Crystal record: Hg3Zn3S2Se4 (P3m1)

The starting structure is that of ZnSe (P6_3mc), with 1/3 of the Se replaced by S and 1/2 of the Zn replaced by Hg in one ordered arrangement.

How was it computed?
PBEsol: plane-wave DFT (VASP), gave the structure
HSE06: hybrid DFT (VASP), relaxed for itself
PET-MAD-S 1.6: machine-learned potential, relaxed for itself

Computing times, on virtual CPUs of a shared Intel Xeon server
Method | k-points | One run
PBEsol (VASP) | 7×7×1 | not given
r2SCAN (GPAW) | 7×7×1 | 3.5 min on 8 CPUs
TASK (GPAW) | 7×7×1 | 8.4 min on 4 CPUs
SCAN0 (VASP) | 4×4×1 | not given
HSE06 (VASP) | 4×4×1 | not given
PET-MAD-S 1.6 | n/a | under 1 s on 1 CPU
One run is the wall time to compute the 12-atom cell from scratch, at fixed geometry with those k-points, plus any analysis of its bands, orbitals and charges, which differs between methods. Semilocal runs correct the energies, forces and stresses of HSE06 (VASP) for a coarse k-mesh, and a single run's time leaves them out.

Spin-orbit coupling is left out of the properties listed below, though the crystal holds Hg. The formation energy's elemental references include the S8 molecule. The HSE06 k-mesh is coarse, which can put its gap about 0.1 eV off.

Where are the atoms?
The crystal is trigonal, P3m1 (No. 156), with a = 4.087 Å, c = 20.319 Å. Its sites are S 1b (1/3, 2/3, 0.4410), 1b (1/3, 2/3, 0.7956); Zn 1b (1/3, 2/3, 0.0098), 1c (2/3, 1/3, 0.1685), 1b (1/3, 2/3, 0.3268); Se 1b (1/3, 2/3, 0.1303), 1c (2/3, 1/3, 0.2889), 1c (2/3, 1/3, 0.6162), 1c (2/3, 1/3, 0.9721); Hg 1c (2/3, 1/3, 0.4865), 1b (1/3, 2/3, 0.6723), 1c (2/3, 1/3, 0.8421).

What is known of its stability?
At 0 K, PBEsol finds no imaginary vibration at the zone centre.

What does the calculation predict?
Band gap (eV): PBEsol gives 0.00, HSE06 gives 0.72
Formation energy (eV/atom): PBEsol gives −0.409, HSE06 gives −0.548, PET-MAD-S 1.6 gives −0.542
Volume per atom (Å³): PBEsol gives 24.49, HSE06 gives 25.11, PET-MAD-S 1.6 gives 24.98
Bulk modulus (GPa): PBEsol gives 60, PET-MAD-S 1.6 gives 55

It has no band gap in PBEsol. SCAN0 typically makes a semiconductor's gap 0.7 eV too wide. The hybrid SCAN0 in the program VASP disagrees on the band gap, giving 1.44 eV.